Crystal record: In8P5As3 (Cm)

The starting structure is that of InP (F-43m), with 3/8 of the P replaced by As in one ordered arrangement.

The geometry is from HSE06 (our DFT code, 420 eV cutoff) under symmetry constraints. Values from the machine-learned potential MACE-MPA-0+D3(BJ) and PBEsol (our DFT code) follow a separate relaxation.

Computing times, on virtual CPUs of a shared AMD EPYC server
Method | k-points | One run
HSE06 (our DFT code) | 4×4×4 | 2.3 min on 6 CPUs
HSE06 (VASP) | 2×2×2 | not given
PBEsol (our DFT code) | 4×4×4 | 2.1 min on 1 CPU
r2SCAN (our DFT code) | 4×4×4 | 2 min on 2 CPUs
r2SCAN+D3(BJ) (VASP) | 4×4×4 | not given
TASK (VASP) | 4×4×4 | not given
N12-SX (VASP) | 2×2×2 | not given
MACE-MPA-0+D3(BJ) | n/a | under 1 s on 1 CPU
One run is the wall time to compute the 16-atom cell from scratch, at fixed geometry with those k-points, plus any analysis of its bands, orbitals and charges, which differs between methods. Semilocal runs correct the energies, forces and stresses of HSE06 (VASP) for a coarse k-mesh, and a single run's time leaves them out.

The formation energy's elemental references include orthorhombic P. The hardness isn't simulated, but is estimated as 0.151 times the shear modulus, by Teter's empirical rule. In tests on known covalent crystals, that was typically within 20% of the measured hardness, and at times 50% off. It leaves out the hardening of real samples by alloying, dopants and other defects.

Method | Formation energy (eV/atom) | Bulk modulus (GPa) | Vickers hardness estimate (GPa) | Shear modulus (GPa)
HSE06 | −0.342 | n/a | n/a | n/a
MACE-MPA-0+D3(BJ) | −0.183 | 67 | 3.8 | 25
PBEsol | −0.201 | 63 | 4.5 | 30

At 0 K, PBEsol finds no imaginary vibration at the zone centre.

The crystal is monoclinic (Cm). Its primitive cell in extended XYZ format, in Å:
16
Lattice="5.9762 -4.2262 0 5.9762 4.2262 0 -5.9762 0 8.4549" pbc="T T T"
P 7.471 0 0.004
P 1.496 0 0.059
P 4.484 2.115 2.098
P 1.494 0 4.197
P 4.484 -2.115 2.098
As -1.497 -2.11 6.355
As 7.467 0 4.199
As -1.497 2.11 6.355
In 8.929 2.113 0.05
In 8.929 -2.113 0.05
In 0.07 0 6.33
In 2.999 -2.071 4.176
In -0.024 0 2.124
In 6.024 0 6.405
In 2.999 2.071 4.176
In 5.932 0 2.054